Relaxed structures: Ga2SnBi2

In Ga2SnBi2, one Sn atom in 5 was replaced by Ge, In or Pb. All runs used one cell of 25 atoms, in which the atoms and the lattice relaxed.

Ga2SnBi2 (I4/mmm), relaxed in PBEsol:
{"group": "I4/mmm", "cell": {"a": 3.827, "c": 17.44}, "sites": [["Bi", "4e", 0, 0, 0.3953], ["Ga", "4d", 0, 0.5, 0.25], ["Sn", "2a", 0, 0, 0]]}

Ga2SnBi2 (I4/mmm), relaxed in r2SCAN:
{"group": "I4/mmm", "cell": {"a": 3.866, "c": 17.553}, "sites": [["Bi", "4e", 0, 0, 0.3954], ["Ga", "4d", 0, 0.5, 0.25], ["Sn", "2a", 0, 0, 0]]}

Ga2SnBi2 (I4/mmm), relaxed in HSE06:
{"group": "I4/mmm", "cell": {"a": 3.876, "c": 17.477}, "sites": [["Bi", "4e", 0, 0, 0.3969], ["Ga", "4d", 0, 0.5, 0.25], ["Sn", "2a", 0, 0, 0]]}

Ge substituting for Sn in Ga2SnBi2 (I4/mmm), 1 in 5, relaxed in PBEsol:
{"group": "I4/m", "cell": {"a": 8.533, "c": 17.355}, "sites": [["Bi", "4e", 0, 0, 0.3928], ["Bi", "16i", 0.0927, 0.7138, 0.102], ["Ga", "4d", 0, 0.5, 0.25], ["Ga", "16i", 0.1007, 0.2018, 0.2514], ["Ge", "2a", 0, 0, 0], ["Sn", "8h", 0.0925, 0.7023, 0.5]]}

Ge substituting for Sn in Ga2SnBi2 (I4/mmm), 1 in 5, relaxed in r2SCAN:
{"group": "I4/m", "cell": {"a": 8.613, "c": 17.531}, "sites": [["Bi", "4e", 0, 0, 0.3855], ["Bi", "16i", 0.0857, 0.7125, 0.1003], ["Ga", "4d", 0, 0.5, 0.25], ["Ga", "16i", 0.1027, 0.2029, 0.2484], ["Ge", "2a", 0, 0, 0], ["Sn", "8h", 0.0942, 0.711, 0.5]]}

Ge substituting for Sn in Ga2SnBi2 (I4/mmm), 1 in 5, relaxed in HSE06:
{"group": "I4/m", "cell": {"a": 8.638, "c": 17.422}, "sites": [["Bi", "4e", 0, 0, 0.392], ["Bi", "16i", 0.0909, 0.7148, 0.1], ["Ga", "4d", 0, 0.5, 0.25], ["Ga", "16i", 0.1016, 0.2018, 0.2509], ["Ge", "2a", 0, 0, 0], ["Sn", "8h", 0.0934, 0.7044, 0.5]]}

In substituting for Sn in Ga2SnBi2 (I4/mmm), 1 in 5, relaxed in PBEsol:
{"group": "I4/m", "cell": {"a": 8.516, "c": 17.588}, "sites": [["Bi", "4e", 0, 0, 0.3982], ["Bi", "16i", 0.1063, 0.6992, 0.1062], ["Ga", "4d", 0, 0.5, 0.25], ["Ga", "16i", 0.0988, 0.1997, 0.2503], ["In", "2a", 0, 0, 0], ["Sn", "8h", 0.1024, 0.6941, 0.5]]}

In substituting for Sn in Ga2SnBi2 (I4/mmm), 1 in 5, relaxed in HSE06:
{"group": "I4/m", "cell": {"a": 8.657, "c": 17.519}, "sites": [["Bi", "4e", 0, 0, 0.4024], ["Bi", "16i", 0.1142, 0.6961, 0.1064], ["Ga", "4d", 0, 0.5, 0.25], ["Ga", "16i", 0.0968, 0.1994, 0.2494], ["In", "2a", 0, 0, 0], ["Sn", "8h", 0.1036, 0.6892, 0.5]]}

Pb substituting for Sn in Ga2SnBi2 (I4/mmm), 1 in 5, relaxed in PBEsol:
{"group": "I4/m", "cell": {"a": 8.568, "c": 17.498}, "sites": [["Bi", "4e", 0, 0, 0.3973], ["Bi", "16i", 0.1044, 0.692, 0.1064], ["Ga", "4d", 0, 0.5, 0.25], ["Ga", "16i", 0.0996, 0.199, 0.2493], ["Pb", "2a", 0, 0, 0], ["Sn", "8h", 0.1049, 0.6975, 0.5]]}

Pb substituting for Sn in Ga2SnBi2 (I4/mmm), 1 in 5, relaxed in HSE06:
{"group": "I4/m", "cell": {"a": 8.691, "c": 17.475}, "sites": [["Bi", "4e", 0, 0, 0.3995], ["Bi", "16i", 0.1046, 0.6897, 0.1051], ["Ga", "4d", 0, 0.5, 0.25], ["Ga", "16i", 0.0997, 0.1988, 0.2493], ["Pb", "2a", 0, 0, 0], ["Sn", "8h", 0.1051, 0.6977, 0.5]]}
